Relaxed structures: Cu2Al2S2TeSe

In Cu2Al2S2TeSe, every Cu atom was replaced by Ag or Au. Each began in the structure of Cu2Al2S2TeSe, and the atoms and the lattice relaxed within its symmetry.

Au2Al2S2TeSe (P1), relaxed in PBEsol:
8
Lattice="-6.3084 -0.131 0.0133 0.1266 6.4603 -0.0222 3.0313 -3.0342 -4.559" pbc="T T T"
S -0.949 2.013 -3.672
Se -4.208 -0.678 -3.078
Al -2.392 0.796 -2.36
Au -0.593 3.87 -2.322
S -3.501 2.56 -1.401
Te -0.798 -0.52 -0.743
Au -5.34 2.16 -0.06
Al -2.219 3.894 -0.037
